Na5Mn2Ni5O12 (C2)

The starting structure is that of Li5Fe2Ni5O12 (C2), with Fe replaced by Mn, and Li replaced by Na.

Method
VASP relaxed the atoms and the lattice in PBE+U, with PBE PAW potentials (O, Na_pv, Mn_pv, Ni_pv), a 520 eV cutoff, Gaussian smearing of 0.05 eV, U = 3.9 eV on Mn d, U = 6.2 eV on Ni d and 5×5×2 k-points along the computed cell's own vectors. r2SCAN was run once at that geometry, with no U, from the same starting spins. The spins are collinear and spin–orbit coupling is left out, so no moment has an orbital part. An atom's moment is the part within a sphere round it, so the atoms' moments needn't add up to the cell's. In a test, such moments on V to Ni lay typically 0.2 to 0.4 μB from measured ordered moments. In a test, a search of spin orders like the one below ended with antiparallel spins for three in four known antiferromagnets, and with parallel ones for seven in eight ferromagnets.

Computing times, on virtual CPUs of a shared server
Method | k-points | Work | Runs | Total CPU time
PBE+U (VASP) | 5×5×2 | 1 cell of 24 atoms, relaxed | 14 | 9.1 h
r2SCAN (VASP) | 5×5×2 | 1 cell of 24 atoms, fixed geometry | 1 | 70 min
A total includes any relaxation, mostly from another method's geometry, and further runs for band edges, spin states, other properties or references, whose cells and meshes can differ.

In a metal, r2SCAN tends to overstate moments. The PBE+U formation energy is against the pure elements, each relaxed by the same method but with no U on Mn or Ni. It includes the fitted corrections of Wang et al. (2021) that the Materials Project uses: −0.687 eV for each O, −1.668 eV for each Mn and −2.541 eV for each Ni. In a test on known compounds, such values lay typically 0.05 eV per atom from measured enthalpies, and over 0.18 in one case of ten. It doesn't show whether the crystal is stable against other compounds.

Results
Property | Method and value
Net spin moment of the 24-atom cell | PBE+U gives 15.00 μB, r2SCAN gives 15.00 μB
Formation energy | PBE+U gives −1.550 eV/atom
Volume | PBE+U gives 10.17 Å³ per atom

In PBE+U the state given has parallel spins, and no gap or one of under 0.1 eV. Its spins started with sizes of 5 μB on Mn and 3 μB on Ni. The crystal was first relaxed from a start with parallel spins, and two other patterns of signs were then tried at that geometry. The first state is the one given. The nearest other had antiparallel spins that don't cancel, with a net moment of 1.00 μB for this cell, and lay 16 meV per atom of Mn or Ni above it. An order that wasn't tried may lie lower. The relaxation kept the symmetry of the atoms and their starting spins. Any distortions of under 0.02 Å were then averaged out.

Structure
The crystal is monoclinic (C2). Its 24-atom cell in JSON:
{"lattice_angstrom": [[2.6101, -4.6277, 0.0607], [2.6101, 4.6277, 0.0607], [-1.5961, 0.0, 10.0646]], "species": ["O", "O", "O", "O", "O", "O", "O", "O", "O", "O", "O", "O", "Na", "Na", "Na", "Na", "Na", "Mn", "Mn", "Ni", "Ni", "Ni", "Ni", "Ni"], "fractional": [[0.9735, 0.7464, 0.1178], [0.2536, 0.0265, 0.8822], [0.1035, 0.6032, 0.6066], [0.3968, 0.8965, 0.3934], [0.2953, 0.4936, 0.1126], [0.5064, 0.7047, 0.8874], [0.4666, 0.2622, 0.6088], [0.7378, 0.5334, 0.3912], [0.5874, 0.119, 0.1063], [0.881, 0.4126, 0.8937], [0.7606, 0.9674, 0.6099], [0.0326, 0.2394, 0.3901], [0.1601, 0.3178, 0.7507], [0.3255, 0.176, 0.2517], [0.6822, 0.8399, 0.2493], [0.824, 0.6745, 0.7483], [0.9246, 0.0754, 0.0], [0.2504, 0.7496, 0.0], [0.749, 0.251, 0.5], [0.0867, 0.9133, 0.5], [0.005, 0.5002, 0.2493], [0.4998, 0.995, 0.7507], [0.4141, 0.5859, 0.5], [0.5836, 0.4164, 0.0]]}

Spin moments in μB, in the same order of atoms:
PBE+U: 0.00 0.00 0.04 0.04 −0.07 −0.07 0.03 0.03 −0.14 −0.14 0.02 0.02 0.00 0.00 0.00 0.00 0.00 3.22 3.26 1.76 1.76 1.76 1.77 1.58
r2SCAN: 0.10 0.10 0.16 0.16 0.00 0.00 0.11 0.11 0.02 0.02 0.09 0.09 0.00 0.00 0.00 0.00 0.00 2.97 3.02 1.63 1.60 1.60 1.64 1.24